In6AlAs7 (R3m)

In6AlAs7 was built from In6GaAs7 (R3m; itself made from InAs by substitution) by replacing Ga by Al.

How was it computed?
PBE: plane-wave DFT (VASP), gave the structure
PET-MAD-S 1.6+D3(BJ): machine-learned potential, relaxed for itself
LAK: meta-GGA DFT (VASP), relaxed for itself

Computing times, on virtual CPUs of a shared server
Method | k-points | One run
PBE (VASP) | 7×7×7 | 2.7 min on 12 CPUs
LAK (VASP) | 7×7×7 | 19 min on 16 CPUs
PET-MAD-S 1.6+D3(BJ) | n/a | under 1 s on 1 CPU
One run is the wall time to compute the 14-atom cell from scratch, at fixed geometry with those k-points, plus any analysis of its bands, orbitals and charges, which differs between methods.

Where are the atoms?
data_In6AlAs7
_symmetry_space_group_name_H-M 'R3m'
_symmetry_Int_Tables_number 160
_cell_length_a 4.33
_cell_length_b 4.33
_cell_length_c 74.244
_cell_angle_alpha 90
_cell_angle_beta 90
_cell_angle_gamma 120
loop_
_atom_site_label
_atom_site_fract_x
_atom_site_fract_y
_atom_site_fract_z
Al1 0 0 0.6786
As1 0 0 0.0025
As2 0 0 0.712
As3 0 0 0.427
As4 0 0 0.142
As5 0 0 0.8571
As6 0 0 0.5721
As7 0 0 0.2872
In1 0 0 0.391
In2 0 0 0.106
In3 0 0 0.821
In4 0 0 0.5361
In5 0 0 0.2511
In6 0 0 0.9662

Al has 4 As at 2.48 to 2.60 Å; In has 4 As at 2.66 to 2.69 Å.

What does the calculation predict?
Band gap (eV): PBE gives 0.00, LAK gives 0.47
Formation energy (eV/atom): PBE gives −0.262, PET-MAD-S 1.6+D3(BJ) gives −0.388
Volume per atom (Å³): PBE gives 28.70, PET-MAD-S 1.6+D3(BJ) gives 27.17, LAK gives 29.00
Bulk modulus (GPa): PET-MAD-S 1.6+D3(BJ) gives 60

It has no band gap in PBE.

What is known of its stability?
At 0 K, PET-MAD-S 1.6+D3(BJ) finds no imaginary vibration in a supercell of 56 atoms.